Relaxed structures: Hf3Nb2N5

A uniaxial stress strained Hf3Nb2N5 along [1-100]. Positive strain is tensile. Indices refer to the conventional cell of the ordered crystal (R-3m). On the cubic axes of the simpler crystal in which Nb and Hf aren't told apart, [1-100] is of the type <211>. The atoms and the rest of the lattice relaxed, so that the only stress is the imposed one.

Hf3Nb2N5 (R-3m), unstable to distortion according to a learned potential, relaxed in r2SCAN (VASP):
{"group": "R-3m", "cell": {"a": 3.157, "c": 38.859}, "sites": [["Hf", "3b", 0, 0, 0.5], ["Hf", "6c", 0, 0, 0.0985], ["N", "3a", 0, 0, 0], ["N", "6c", 0, 0, 0.2008], ["N", "6c", 0, 0, 0.3998], ["Nb", "6c", 0, 0, 0.2999]]}

Hf3Nb2N5 (R-3m), unstable to distortion according to a learned potential, relaxed in PBEsol (VASP):
{"group": "R-3m", "cell": {"a": 3.139, "c": 38.6}, "sites": [["Hf", "3b", 0, 0, 0.5], ["Hf", "6c", 0, 0, 0.0985], ["N", "3a", 0, 0, 0], ["N", "6c", 0, 0, 0.2009], ["N", "6c", 0, 0, 0.3991], ["Nb", "6c", 0, 0, 0.3003]]}

Hf3Nb2N5 (R-3m), -1% uniaxial strain along [1-100], relaxed in r2SCAN (VASP):
{"group": "C2/m", "cell": {"a": 5.414, "b": 3.165, "c": 13.131, "beta": 98.15}, "sites": [["Hf", "2d", 0, 0.5, 0.5], ["Hf", "4i", 0.0981, 0, 0.2957], ["N", "2a", 0, 0, 0], ["N", "4i", 0.1009, 0.5, 0.8004], ["N", "4i", 0.2011, 0, 0.6025], ["Nb", "4i", 0.199, 0.5, 0.1002]]}

Hf3Nb2N5 (R-3m), -1% uniaxial strain along [1-100], relaxed in PBEsol (VASP):
{"group": "C2/m", "cell": {"a": 5.382, "b": 3.146, "c": 13.046, "beta": 98.17}, "sites": [["Hf", "2d", 0, 0.5, 0.5], ["Hf", "4i", 0.0982, 0, 0.2957], ["N", "2a", 0, 0, 0], ["N", "4i", 0.1014, 0.5, 0.8027], ["N", "4i", 0.2011, 0, 0.6027], ["Nb", "4i", 0.1989, 0.5, 0.0991]]}

Hf3Nb2N5 (R-3m), -0.5% uniaxial strain along [1-100], relaxed in r2SCAN (VASP):
{"group": "C2/m", "cell": {"a": 5.441, "b": 3.162, "c": 13.104, "beta": 98.08}, "sites": [["Hf", "2d", 0, 0.5, 0.5], ["Hf", "4i", 0.0983, 0, 0.2956], ["N", "2a", 0, 0, 0], ["N", "4i", 0.1005, 0.5, 0.8004], ["N", "4i", 0.2009, 0, 0.6025], ["Nb", "4i", 0.1995, 0.5, 0.1001]]}

Hf3Nb2N5 (R-3m), -0.5% uniaxial strain along [1-100], relaxed in PBEsol (VASP):
{"group": "C2/m", "cell": {"a": 5.41, "b": 3.143, "c": 13.019, "beta": 98.09}, "sites": [["Hf", "2d", 0, 0.5, 0.5], ["Hf", "4i", 0.0984, 0, 0.2956], ["N", "2a", 0, 0, 0], ["N", "4i", 0.1012, 0.5, 0.8027], ["N", "4i", 0.201, 0, 0.6027], ["Nb", "4i", 0.1993, 0.5, 0.0991]]}

Hf3Nb2N5 (R-3m), +0.5% uniaxial strain along [1-100], relaxed in r2SCAN (VASP):
{"group": "C2/m", "cell": {"a": 5.496, "b": 3.154, "c": 13.056, "beta": 97.95}, "sites": [["Hf", "2d", 0, 0.5, 0.5], ["Hf", "4i", 0.0988, 0, 0.2955], ["N", "2a", 0, 0, 0], ["N", "4i", 0.0998, 0.5, 0.8006], ["N", "4i", 0.2007, 0, 0.6024], ["Nb", "4i", 0.2005, 0.5, 0.1001]]}

Hf3Nb2N5 (R-3m), +0.5% uniaxial strain along [1-100], relaxed in PBEsol (VASP):
{"group": "C2/m", "cell": {"a": 5.464, "b": 3.135, "c": 12.967, "beta": 97.95}, "sites": [["Hf", "2d", 0, 0.5, 0.5], ["Hf", "4i", 0.0987, 0, 0.2955], ["N", "2a", 0, 0, 0], ["N", "4i", 0.1007, 0.5, 0.8028], ["N", "4i", 0.2008, 0, 0.6027], ["Nb", "4i", 0.2001, 0.5, 0.0991]]}

Hf3Nb2N5 (R-3m), +1% uniaxial strain along [1-100], relaxed in r2SCAN (VASP):
{"group": "C2/m", "cell": {"a": 5.524, "b": 3.15, "c": 13.029, "beta": 97.89}, "sites": [["Hf", "2d", 0, 0.5, 0.5], ["Hf", "4i", 0.099, 0, 0.2954], ["N", "2a", 0, 0, 0], ["N", "4i", 0.0995, 0.5, 0.8007], ["N", "4i", 0.2006, 0, 0.6024], ["Nb", "4i", 0.2008, 0.5, 0.1]]}

Hf3Nb2N5 (R-3m), +1% uniaxial strain along [1-100], relaxed in PBEsol (VASP):
{"group": "C2/m", "cell": {"a": 5.491, "b": 3.132, "c": 12.939, "beta": 97.88}, "sites": [["Hf", "2d", 0, 0.5, 0.5], ["Hf", "4i", 0.0988, 0, 0.2954], ["N", "2a", 0, 0, 0], ["N", "4i", 0.1005, 0.5, 0.803], ["N", "4i", 0.2007, 0, 0.6027], ["Nb", "4i", 0.2004, 0.5, 0.0989]]}

Hf3Nb2N5 (R-3m), +1% uniaxial strain along [1-100], other dimensions held, relaxed in r2SCAN (VASP):
{"group": "C2/m", "cell": {"a": 5.524, "b": 3.157, "c": 13.083, "beta": 98.09}, "sites": [["Hf", "2d", 0, 0.5, 0.5], ["Hf", "4i", 0.0989, 0, 0.2954], ["N", "2a", 0, 0, 0], ["N", "4i", 0.0999, 0.5, 0.8005], ["N", "4i", 0.2006, 0, 0.6024], ["Nb", "4i", 0.2003, 0.5, 0.1001]]}

Hf3Nb2N5 (R-3m), +1% uniaxial strain along [1-100], other dimensions held, relaxed in PBEsol (VASP):
{"group": "C2/m", "cell": {"a": 5.491, "b": 3.139, "c": 12.997, "beta": 98.1}, "sites": [["Hf", "2d", 0, 0.5, 0.5], ["Hf", "4i", 0.0988, 0, 0.2954], ["N", "2a", 0, 0, 0], ["N", "4i", 0.1007, 0.5, 0.8028], ["N", "4i", 0.2007, 0, 0.6027], ["Nb", "4i", 0.2, 0.5, 0.099]]}
